Relaxed structures: AuAl2

A uniaxial stress strained AuAl2 along [001]. Positive strain is tensile. The atoms and the rest of the lattice relaxed, so that the only stress is the imposed one.

AuAl2 (Fm-3m), -1.5% uniaxial strain along [001], relaxed in PBEsol (VASP):
{"group": "I4/mmm", "cell": {"a": 4.268, "c": 5.911}, "sites": [["Al", "4d", 0, 0.5, 0.25], ["Au", "2a", 0, 0, 0]]}

AuAl2 (Fm-3m), -1.5% uniaxial strain along [001], relaxed in PBE (GPAW):
{"group": "I4/mmm", "cell": {"a": 4.315, "c": 5.976}, "sites": [["Al", "4d", 0, 0.5, 0.25], ["Au", "2a", 0, 0, 0]]}

AuAl2 (Fm-3m), -0.75% uniaxial strain along [001], relaxed in PBEsol (VASP):
{"group": "I4/mmm", "cell": {"a": 4.255, "c": 5.956}, "sites": [["Al", "4d", 0, 0.5, 0.25], ["Au", "2a", 0, 0, 0]]}

AuAl2 (Fm-3m), -0.75% uniaxial strain along [001], relaxed in PBE (GPAW):
{"group": "I4/mmm", "cell": {"a": 4.303, "c": 6.021}, "sites": [["Al", "4d", 0, 0.5, 0.25], ["Au", "2a", 0, 0, 0]]}

AuAl2 (Fm-3m), +0.75% uniaxial strain along [001], relaxed in PBEsol (VASP):
{"group": "I4/mmm", "cell": {"a": 4.23, "c": 6.046}, "sites": [["Al", "4d", 0, 0.5, 0.25], ["Au", "2a", 0, 0, 0]]}

AuAl2 (Fm-3m), +0.75% uniaxial strain along [001], relaxed in PBE (GPAW):
{"group": "I4/mmm", "cell": {"a": 4.278, "c": 6.112}, "sites": [["Al", "4d", 0, 0.5, 0.25], ["Au", "2a", 0, 0, 0]]}

AuAl2 (Fm-3m), +1.5% uniaxial strain along [001], relaxed in PBEsol (VASP):
{"group": "I4/mmm", "cell": {"a": 4.218, "c": 6.091}, "sites": [["Al", "4d", 0, 0.5, 0.25], ["Au", "2a", 0, 0, 0]]}

AuAl2 (Fm-3m), +1.5% uniaxial strain along [001], relaxed in PBE (GPAW):
{"group": "I4/mmm", "cell": {"a": 4.265, "c": 6.158}, "sites": [["Al", "4d", 0, 0.5, 0.25], ["Au", "2a", 0, 0, 0]]}

AuAl2 (Fm-3m), +1.5% uniaxial strain along [001], relaxed in r2SCAN (VASP):
{"group": "I4/mmm", "cell": {"a": 4.221, "c": 6.095}, "sites": [["Al", "4d", 0, 0.5, 0.25], ["Au", "2a", 0, 0, 0]]}

AuAl2 (Fm-3m), +1.5% uniaxial strain along [001], other dimensions held, relaxed in PBEsol (VASP):
{"group": "I4/mmm", "cell": {"a": 4.243, "c": 6.091}, "sites": [["Al", "4d", 0, 0.5, 0.25], ["Au", "2a", 0, 0, 0]]}

AuAl2 (Fm-3m), +1.5% uniaxial strain along [001], other dimensions held, relaxed in PBE (GPAW):
{"group": "I4/mmm", "cell": {"a": 4.29, "c": 6.158}, "sites": [["Al", "4d", 0, 0.5, 0.25], ["Au", "2a", 0, 0, 0]]}
